Orthorhombic Co6PtNi5 from first principles

The starting structure is a calculated one from the Alexandria database (agm006134989).

VASP relaxed the cell in r2SCAN, with PBE PAW potentials (Co, Ni, Pt), a 500 eV cutoff, Gaussian smearing of 0.1 eV. A copy was also relaxed with PBEsol (VASP) and the machine-learned potential MACE-MPA-0.

Computing times, on virtual CPUs of a shared Intel Xeon server
Method | k-points | One run
r2SCAN (VASP) | 10×10×10 | not given
PBEsol (VASP) | 10×10×10 | not given
mTASK (VASP) | 10×10×10 | not given
MACE-MPA-0 | n/a | under 1 s on 1 CPU
PBEsol+DMFT (w2dynamics) | 10×10×10 | 21 min on 16 CPUs
One run is the wall time to compute the 12-atom cell from scratch, at fixed geometry with those k-points, plus any analysis of its bands, orbitals and charges, which differs between methods. DMFT's k-points and times are for primitive cells, which can have fewer atoms, and one run covers its bands and all the iterations of its loop.

r2SCAN tends to overstate a metal's moments. The density of states is a broadened average over interpolated bands, and can be 20% or more from the value at the Fermi level itself. The spins were started parallel, and another order may lie lower. The k-mesh alone can make changes of about 3% in the density of states, so its trend here is hardly resolved.

data_Co6PtNi5
_symmetry_space_group_name_H-M 'Immm'
_symmetry_Int_Tables_number 71
_cell_length_a 3.489
_cell_length_b 7.308
_cell_length_c 10.467
_cell_angle_alpha 90
_cell_angle_beta 90
_cell_angle_gamma 90
loop_
_atom_site_label
_atom_site_fract_x
_atom_site_fract_y
_atom_site_fract_z
Co1 0 0.2414 0
Co2 0 0.2539 0.3303
Ni1 0.5 0 0
Ni2 0 0 0.1652
Ni3 0 0.5 0.1738
Pt1 0 0 0.5

Property | Method and value
Formation energy (eV/atom) | r2SCAN gives −0.047, PBEsol gives −0.008, MACE-MPA-0 gives −0.006
Spin moment per atom (μB) | r2SCAN gives 1.27, PBEsol gives 1.15
Volume per atom (Å³) | r2SCAN gives 11.12, PBEsol gives 10.83, MACE-MPA-0 gives 11.43
Bulk modulus (GPa) | MACE-MPA-0 gives 224
Density of states within 0.4 eV of E_F (states/eV per atom) | r2SCAN gives 0.83, PBEsol gives 1.17

It has no band gap in r2SCAN, and the states at the Fermi level are mainly Co d and Ni d. Dynamical mean-field theory (PBEsol+DMFT in w2dynamics; U = 7.3 eV and J = 0.88 eV on Co d; U = 8.5 eV and J = 0.93 eV on Ni d) describes the paramagnet at 600 K. Such results depend on U and J. The paramagnet is a metal whose quasiparticles are damped, so its mass enhancement is rough. It has a mass enhancement of 2.8 and unscreened d moments of up to 1.2 μB.

At 0 K, MACE-MPA-0 finds no imaginary vibration in a supercell of 24 atoms.